Computed properties of Sr2Co2GeSi (P4mm)

Sr2Co2GeSi was modelled from Sr2Rh2GeSi (P4mm) by replacing Rh by Co.

How was it computed?
VASP relaxed the cell in r2SCAN, with PBE PAW potentials (Si, Co, Ge_d, Sr_sv), a 500 eV cutoff, Gaussian smearing of 0.1 eV. That geometry also served for the hybrid HSE06 (VASP) and vdW-DF2 (VASP). A copy was also relaxed with PBEsol (VASP).

Computing times, on virtual CPUs of a shared Intel Xeon server
Method | k-points | One run
r2SCAN (VASP) | 9×9×4 | 4.3 min on 2 CPUs
PBEsol (VASP) | 9×9×4 | 2 min on 1 CPU
vdW-DF2 (VASP) | 9×9×4 | 2.3 min on 1 CPU
HSE06 (VASP) | 8×8×4 | 9.1 min on 16 CPUs
One run is the wall time to compute the 6-atom cell from scratch, at fixed geometry with those k-points, plus any analysis of its bands, orbitals and charges, which differs between methods. HSE06 (VASP) takes its exact exchange from every second k-point along each axis.

The properties listed below are for a state with no moment on Co. Optical values are for the mean permittivity over polarisations, from direct transitions, broadened by 0.1 eV or more, and lack excitons, local fields and phonons. They have a k-mesh of their own (16×16×8), which can leave them a few per cent off. Free electrons have Gaussian fillings of 0.2 eV here, and an assumed damping of 0.1 eV. In tests on known metals, the reflectance of orange or red light was typically 5 points off, but up to 30 in coloured ones such as copper and gold. In tests on known crystals, the index and extinction at 193 nm were typically 0.1 off, and at times 0.6. HSE06 tends to make a metal's bands too wide and its moments too large, so a GGA is often nearer to measurement. vdW-DF2 is the second nonlocal van der Waals functional, made for molecules. The density of states is a broadened average over interpolated bands, and can be 20% or more from the value at the Fermi level itself.

Where are the atoms?
The crystal is tetragonal (P4mm). Its primitive cell in POSCAR format:
Sr2Co2GeSi
1.0
-3.9262 0 0
0 -3.9262 0
0 0 9.0909
Si Ge Sr Co
1 1 2 2
Direct
0.5 0.5 0.8148
0 0 0.5587
0 0 0.9897
0.5 0.5 0.3914
0.5 0 0.6956
0 0.5 0.6956

What does the calculation predict?
Property | r2SCAN | HSE06 | PBEsol | vdW-DF2
Formation energy (eV/atom) | −0.408 | n/a | −0.475 | n/a
Volume per atom (Å³) | 23.36 | n/a | 22.36 | n/a
Reflectance at 589 nm (%) | 42.1 | n/a | 41.8 | 39.8
Refractive index at 589 nm | 2.00 | n/a | 2.13 | 2.04
Extinction coefficient at 193 nm | 1.34 | n/a | 1.29 | 1.39
Density of states at E_F (states/eV per atom) | 0.53 | 0.38 | 0.58 | 0.60

It has no band gap in r2SCAN, and the states at the Fermi level are mainly Co d. It has none in HSE06 either. The machine-learned potential MACE-MPA-0 has no result, as it relaxes the parent to another structure.